Monoclinic YSc3Al4Si4 from first principles

This crystal was derived from ScAlGe (Cmcm) by replacing 25% of the Sc by Y in an ordered pattern, then replacing Ge by Si.

The geometry is from r2SCAN (our DFT code, 500 eV cutoff) under symmetry constraints. Values from the hybrid HSE06 (our DFT code), PBEsol (our DFT code) and the machine-learned potential SevenNet-0 follow a separate relaxation.

Computing times, on virtual CPUs of a shared AMD EPYC server
Method | k-points | One run
r2SCAN (our DFT code) | 6×5×5 | 94 s on 1 CPU
PBEsol (our DFT code) | 6×5×5 | 42 s on 1 CPU
r2SCAN+rVV10 (VASP) | 6×5×5 | not given
r2SCAN-L (VASP) | 6×5×5 | not given
HSE06 (our DFT code) | 6×5×5 | 89 s on 4 CPUs
SevenNet-0 | n/a | under 1 s on 1 CPU
One run is the wall time to compute the 12-atom cell from scratch, at fixed geometry with those k-points, plus any analysis of its bands, orbitals and charges, which differs between methods.

HSE06 tends to make a metal's bands too wide and its moments too large, so a GGA is often nearer to measurement. The density of states is a broadened average over interpolated bands, and can be 20% or more from the value at the Fermi level itself.

data_YSc3Al4Si4
_symmetry_space_group_name_H-M 'Cm'
_symmetry_Int_Tables_number 8
_cell_length_a 7.816
_cell_length_b 11.077
_cell_length_c 5.315
_cell_angle_alpha 90
_cell_angle_beta 111.57
_cell_angle_gamma 90
loop_
_atom_site_label
_atom_site_fract_x
_atom_site_fract_y
_atom_site_fract_z
Al1 0.3752 0.3743 0.9954
Al2 0.3735 0.1262 0.9986
Y1 0.7238 0 0.3927
Sc1 0.2214 0 0.3858
Sc2 0.0281 0.2503 0.6135
Si1 0.5671 0 0.7916
Si2 0.079 0 0.7946
Si3 0.1775 0.2464 0.2102

Property | r2SCAN | HSE06 | PBEsol | SevenNet-0
Formation energy (eV/atom) | −0.626 | −0.640 | −0.637 | −0.607
Volume per atom (Å³) | 17.83 | 17.81 | 17.51 | 18.07
Bulk modulus (GPa) | n/a | n/a | 100 | 91
Density of states within 0.4 eV of E_F (states/eV per atom) | 0.31 | 0.26 | 0.34 | n/a
Shear modulus (GPa) | n/a | n/a | 66 | 33
Debye temperature from elasticity (K) | n/a | n/a | 550 | 394
Highest phonon at Γ (cm⁻¹) | 388 | n/a | 389 | 329

It has no band gap in r2SCAN. It has none in HSE06 either.

At 0 K, r2SCAN finds no imaginary vibration at the zone centre.